Magnetic moments of CaLaFe3O7 (Cmm2)

The starting structure is that of CaLaGa3O7 (Cmm2), with Ga replaced by Fe.

VASP relaxed the atoms and the lattice in PBE+U, with PBE PAW potentials (O, Ca_pv, Fe_pv, La), a 520 eV cutoff, Gaussian smearing of 0.05 eV, U = 5.3 eV on Fe d and 3×3×4 k-points along the computed cell's own vectors. r2SCAN was run once at that geometry, with no U, from the same starting spins. The spins are collinear and spin–orbit coupling is left out, so no moment has an orbital part. An atom's moment is the part within a sphere round it, so the atoms' moments needn't add up to the cell's. In a test, such moments on V to Ni lay typically 0.2 to 0.4 μB from measured ordered moments. In a test, a search of spin orders like the one below ended with antiparallel spins for three in four known antiferromagnets, and with parallel ones for seven in eight ferromagnets.

Computing times, on virtual CPUs of a shared server
Method | k-points | Work | Runs | Total CPU time
PBE+U (VASP) | 3×3×4 | 1 cell of 24 atoms, relaxed | 6 | 3.3 h
r2SCAN (VASP) | 3×3×4 | 1 cell of 24 atoms, fixed geometry | 1 | 56 min
A total includes any relaxation, mostly from another method's geometry, and further runs for band edges, spin states, other properties or references, whose cells and meshes can differ.

A machine-learned potential finds that the relaxed structure, once disturbed, distorts and gains about 11 meV per atom or more. The PBE+U formation energy is against the pure elements, each relaxed by the same method but with no U on Fe. It includes the fitted corrections of Wang et al. (2021) that the Materials Project uses: −0.687 eV for each O and −2.256 eV for each Fe. In a test on known compounds, such values lay typically 0.05 eV per atom from measured enthalpies, and over 0.18 in one case of ten. It doesn't show whether the crystal is stable against other compounds.

Net spin moment of the 24-atom cell: PBE+U gives 10.00 μB, r2SCAN gives 10.00 μB
Formation energy: PBE+U gives −2.409 eV/atom
Volume: PBE+U gives 14.64 Å³ per atom

In PBE+U the state given has antiparallel spins that don't cancel, and a gap at the computed k-points. Its spins started with sizes of 5 μB on Fe. The crystal was first relaxed from a start with parallel spins, and two other patterns of signs were then tried at that geometry. The lower lay 126 meV per atom of Fe below the first state, so it was relaxed in its turn and is the one given. The first had parallel spins, with a net moment of 30.00 μB for this cell. An order that wasn't tried may lie lower. The relaxation kept the symmetry of the atoms and their starting spins. Any distortions of under 0.02 Å were then averaged out.

The crystal is orthorhombic (Cmm2). Its 24-atom cell in fractional coordinates:
a, b, c = 8.089, 8.089, 5.371 Å; α, β, γ = 90°, 90°, 91.26°
O 0.9047 0.6596 0.7844
O 0.3973 0.8463 0.2041
O 0.0953 0.3404 0.7844
O 0.6027 0.1537 0.2041
O 0.8463 0.3973 0.2041
O 0.3404 0.0953 0.7844
O 0.1537 0.6027 0.2041
O 0.6596 0.9047 0.7844
O 0.5 0.5 0.2175
O 0 0 0.7967
O 0.8638 0.8638 0.3109
O 0.3568 0.6432 0.6945
O 0.1362 0.1362 0.3109
O 0.6432 0.3568 0.6945
Ca 0.6572 0.6572 0.5258
Ca 0.3428 0.3428 0.5258
Fe 0 0.5 0.9894
Fe 0.5 0 0.9894
Fe 0.8512 0.8512 0.9657
Fe 0.3581 0.6419 0.04
Fe 0.1488 0.1488 0.9657
Fe 0.6419 0.3581 0.04
La 0.1619 0.8381 0.4897
La 0.8381 0.1619 0.4897

Spin moments in μB, in the same order of atoms:
PBE+U: 0.02 0.02 0.02 0.02 0.02 0.02 0.02 0.02 0.23 0.22 0.15 0.16 0.15 0.16 0.00 0.00 −4.15 −4.15 4.16 4.16 4.16 4.16 0.01 0.01
r2SCAN: 0.02 0.02 0.02 0.02 0.02 0.02 0.02 0.02 0.30 0.28 0.20 0.22 0.20 0.22 0.00 0.00 −3.88 −3.88 3.91 3.92 3.91 3.92 0.00 0.00